Relaxed structures: ZrN

In ZrN, a fraction x of the Zr atoms was replaced by Sc. Every composition used one cell of 8 atoms with 4 of these sites, and the atoms and the lattice relaxed.

Zr3ScN4 (Pm-3m), relaxed in PBEsol (VASP):
{"group": "Pm-3m", "cell": {"a": 4.533}, "sites": [["N", "1a", 0, 0, 0], ["N", "3c", 0, 0.5, 0.5], ["Sc", "1b", 0.5, 0.5, 0.5], ["Zr", "3d", 0, 0, 0.5]]}

ZrScN2 (P4/mmm), relaxed in PBEsol (VASP):
{"group": "P4/mmm", "cell": {"a": 3.192, "c": 4.504}, "sites": [["N", "1a", 0, 0, 0], ["N", "1d", 0.5, 0.5, 0.5], ["Sc", "1b", 0, 0, 0.5], ["Zr", "1c", 0.5, 0.5, 0]]}

ZrSc3N4 (Pm-3m), relaxed in PBE (Quantum ESPRESSO):
{"group": "Pm-3m", "cell": {"a": 4.527}, "sites": [["N", "1b", 0.5, 0.5, 0.5], ["N", "3d", 0, 0, 0.5], ["Sc", "3c", 0, 0.5, 0.5], ["Zr", "1a", 0, 0, 0]]}
